Relaxed structures: SrPt6Ga4

One point defect at a time was put into SrPt6Ga4: Ga vacancy (9-fold site); C interstitial. The perfect cell has 33 atoms. Its lattice was held, and the atoms relaxed.

A neutral Ga vacancy (9-fold site) in SrPt6Ga4 (P-6m2), 33-atom cell, relaxed in r2SCAN:
{"group": "R32", "cell": {"a": 12.68, "c": 11.894}, "sites": [["Ga", "6c", 0, 0, 0.3248], ["Ga", "9e", 0, 0.4677, 0.5], ["Ga", "18f", 0.0004, 0.4674, 0.831], ["Pt", "9d", 0, 0.1971, 0], ["Pt", "9e", 0, 0.8681, 0.5], ["Pt", "18f", 0.0004, 0.8709, 0.8487], ["Pt", "18f", 0.0011, 0.1988, 0.3319], ["Sr", "9d", 0, 0.6608, 0]]}

A neutral Ga vacancy (9-fold site) in SrPt6Ga4 (P-6m2), 33-atom cell, relaxed in PBEsol:
{"group": "R32", "cell": {"a": 12.622, "c": 11.823}, "sites": [["Ga", "6c", 0, 0, 0.1758], ["Ga", "9d", 0, 0.4682, 0], ["Ga", "18f", 0.0004, 0.4677, 0.3311], ["Pt", "9d", 0, 0.8688, 0], ["Pt", "9e", 0, 0.1972, 0.5], ["Pt", "18f", 0.0003, 0.8717, 0.35], ["Pt", "18f", 0.0011, 0.1989, 0.8319], ["Sr", "9e", 0, 0.6605, 0.5]]}

A neutral C interstitial in SrPt6Ga4 (P-6m2), 33-atom cell, relaxed in r2SCAN:
34
Lattice="7.3208 0 3.9648 -3.6604 6.34 3.9648 -3.6604 -6.34 3.9648" pbc="T T T"
Pt -1.481 -3.358 3.949
Pt 1.461 -3.358 3.981
Sr -0.01 -0.174 3.965
Pt -3.633 0.398 3.973
Pt 3.613 0.398 3.957
C -0.01 2.477 3.965
Pt -2.224 3.017 3.96
Sr -3.654 6.298 3.967
Ga -1.474 -5.096 5.947
Pt -3.692 -3.926 5.935
Pt 3.65 -3.843 5.947
Pt -5.141 -1.277 5.908
Pt -2.2 -1.287 5.915
Pt 5.108 -1.303 5.94
Ga -5.171 1.239 5.928
Ga -2.207 1.244 5.948
Ga 5.093 1.21 5.921
Ga -3.671 3.792 5.94
Ga 3.65 3.824 5.947
Ga 1.491 -5.101 5.966
Ga -0.009 -2.548 5.954
Pt 2.193 -1.303 5.954
Ga 2.208 1.21 5.974
Pt 0.012 2.414 5.959
Pt -1.48 5.053 5.98
Pt 1.461 5.063 5.987
Pt 1.426 -3.399 7.921
Pt -1.457 -3.323 7.934
Ga 3.631 -2.143 7.924
Ga -3.67 -1.815 7.93
Sr -0.027 -0.042 7.927
Pt -3.67 0.56 7.93
Pt 2.214 2.941 7.938
Ga 0.009 4.197 7.935

A neutral C interstitial in SrPt6Ga4 (P-6m2), 33-atom cell, relaxed in PBEsol:
34
Lattice="7.2874 0 3.9411 -3.6437 6.311 3.9411 -3.6437 -6.311 3.9411" pbc="T T T"
Pt -1.472 -3.345 3.924
Sr -0.01 -0.185 3.941
Pt -3.619 0.401 3.948
Pt 3.599 0.401 3.934
C -0.01 2.426 3.941
Pt -2.194 2.993 3.934
Sr -3.637 6.272 3.941
Pt 1.453 -3.345 3.959
Ga -1.472 -5.075 5.911
Ga 1.485 -5.077 5.931
Pt -3.672 -3.888 5.89
Pt 3.634 -3.814 5.912
Ga -0.014 -2.533 5.922
Pt -5.111 -1.272 5.873
Pt -2.196 -1.283 5.88
Pt 2.184 -1.296 5.919
Pt 5.083 -1.296 5.905
Ga -5.149 1.234 5.892
Ga -2.192 1.236 5.912
Ga 2.193 1.207 5.937
Ga 5.075 1.207 5.886
Pt 0.009 2.423 5.933
Ga -3.65 3.778 5.901
Ga 3.634 3.813 5.912
Pt -1.467 5.028 5.943
Pt 1.447 5.039 5.951
Pt 1.414 -3.379 7.875
Pt -1.47 -3.318 7.89
Ga 3.615 -2.128 7.873
Ga -3.654 -1.821 7.882
Sr -0.026 -0.039 7.882
Pt -3.654 0.553 7.882
Pt 2.21 2.932 7.889
Ga 0.008 4.183 7.891

A neutral C interstitial in SrPt6Ga4 (P-6m2), 33-atom cell, relaxed in r2SCAN+SOC:
34
Lattice="7.3126 0 3.9657 -3.6563 6.3329 3.9657 -3.6563 -6.3329 3.9657" pbc="T T T"
Pt -1.48 -3.355 3.949
Pt 1.461 -3.355 3.982
Sr -0.01 -0.177 3.966
Pt -3.629 0.397 3.974
Pt 3.609 0.397 3.957
C -0.01 2.47 3.966
Pt -2.22 3.016 3.96
Sr -3.649 6.292 3.968
Ga -1.475 -5.092 5.949
Pt -3.688 -3.915 5.941
Pt 3.646 -3.832 5.949
Pt -5.129 -1.278 5.908
Pt -2.204 -1.29 5.915
Pt 5.097 -1.305 5.943
Ga -5.168 1.236 5.928
Ga -2.201 1.241 5.949
Ga 5.089 1.207 5.922
Ga -3.667 3.793 5.941
Ga 3.646 3.826 5.949
Ga 1.492 -5.097 5.969
Ga -0.009 -2.54 5.956
Pt 2.196 -1.305 5.954
Ga 2.203 1.207 5.975
Pt 0.012 2.418 5.956
Pt -1.472 5.043 5.982
Pt 1.452 5.054 5.989
Pt 1.425 -3.395 7.923
Pt -1.456 -3.317 7.937
Ga 3.627 -2.142 7.926
Ga -3.666 -1.811 7.931
Sr -0.027 -0.041 7.929
Pt -3.666 0.562 7.931
Pt 2.212 2.938 7.939
Ga 0.01 4.191 7.937
